Relaxed structures: Ta3CN2

One point defect at a time was put into Ta3CN2: C vacancy; N vacancy. The perfect cell has 24 atoms. Its lattice was held, and the atoms relaxed.

A neutral C vacancy in Ta3CN2 (R32), 24-atom cell, relaxed in r2SCAN:
{"group": "R32", "cell": {"a": 10.293, "c": 8.613}, "sites": [["C", "9d", 0, 0.5011, 0], ["N", "6c", 0, 0, 0.333], ["N", "18f", 0.0024, 0.5022, 0.6665], ["Ta", "9e", 0, 0.3345, 0.5], ["Ta", "9e", 0, 0.8336, 0.5], ["Ta", "18f", 0.0009, 0.8326, 0.1693]]}

A neutral C vacancy in Ta3CN2 (R32), 24-atom cell, relaxed in PBEsol:
{"group": "R32", "cell": {"a": 10.241, "c": 8.576}, "sites": [["C", "9d", 0, 0.5013, 0], ["N", "6c", 0, 0, 0.3324], ["N", "18f", 0.002, 0.5021, 0.6666], ["Ta", "9e", 0, 0.3345, 0.5], ["Ta", "9e", 0, 0.8338, 0.5], ["Ta", "18f", 0.0007, 0.8329, 0.1689]]}

A neutral N vacancy in Ta3CN2 (R32), 24-atom cell, relaxed in r2SCAN:
{"group": "R3", "cell": {"a": 10.293, "c": 8.613}, "sites": [["C", "3a", 0, 0, 0.1673], ["C", "9b", 0.003, 0.5024, 0.1666], ["N", "3a", 0, 0, 0.8357], ["N", "9b", 0.0003, 0.5005, 0.4996], ["N", "9b", 0.1663, 0.8317, 0.1668], ["Ta", "9b", 0.0011, 0.3338, 0.3331], ["Ta", "9b", 0.1647, 0.6669, 0.9974], ["Ta", "9b", 0.1665, 0.6676, 0.3354], ["Ta", "9b", 0.1665, 0.1661, 0.0001]]}

A neutral N vacancy in Ta3CN2 (R32), 24-atom cell, relaxed in PBEsol:
{"group": "R3", "cell": {"a": 10.241, "c": 8.576}, "sites": [["C", "3a", 0, 0, 0.8341], ["C", "9b", 0.0028, 0.5024, 0.8333], ["N", "3a", 0, 0, 0.502], ["N", "9b", 0.0003, 0.5007, 0.1661], ["N", "9b", 0.1662, 0.8317, 0.8337], ["Ta", "9b", 0.0009, 0.3337, 0.9998], ["Ta", "9b", 0.165, 0.6669, 0.6643], ["Ta", "9b", 0.1665, 0.1661, 0.6668], ["Ta", "9b", 0.1669, 0.6676, 0.0019]]}
